Relaxed structures: YFe2Si2

In YFe2Si2, one Si atom in 10 was replaced by In or Sb. All runs used one cell of 25 atoms, in which the atoms and the lattice relaxed.

In substituting for Si in YFe2Si2 (I4/mmm), 1 in 10, spin-polarized, relaxed in PBEsol (VASP):
{"group": "I4", "cell": {"a": 8.799, "c": 9.643}, "sites": [["Fe", "4b", 0, 0.5, 0.2482], ["Fe", "8c", 0.1019, 0.2025, 0.7537], ["Fe", "8c", 0.1028, 0.2098, 0.2397], ["In", "2a", 0, 0, 0.383], ["Si", "2a", 0, 0, 0.6526], ["Si", "8c", 0.0996, 0.6991, 0.8669], ["Si", "8c", 0.1029, 0.6977, 0.1301], ["Y", "2a", 0, 0, 0.9991], ["Y", "8c", 0.1015, 0.6936, 0.5019]]}

Sb substituting for Si in YFe2Si2 (I4/mmm), 1 in 10, relaxed in PBEsol (VASP):
{"group": "I4", "cell": {"a": 8.825, "c": 9.553}, "sites": [["Fe", "4b", 0, 0.5, 0.2487], ["Fe", "8c", 0.1017, 0.2024, 0.7524], ["Fe", "8c", 0.1032, 0.2071, 0.2417], ["Sb", "2a", 0, 0, 0.3764], ["Si", "2a", 0, 0, 0.654], ["Si", "8c", 0.0996, 0.6988, 0.8651], ["Si", "8c", 0.1011, 0.6981, 0.1316], ["Y", "2a", 0, 0, 0.9982], ["Y", "8c", 0.1014, 0.6943, 0.5027]]}
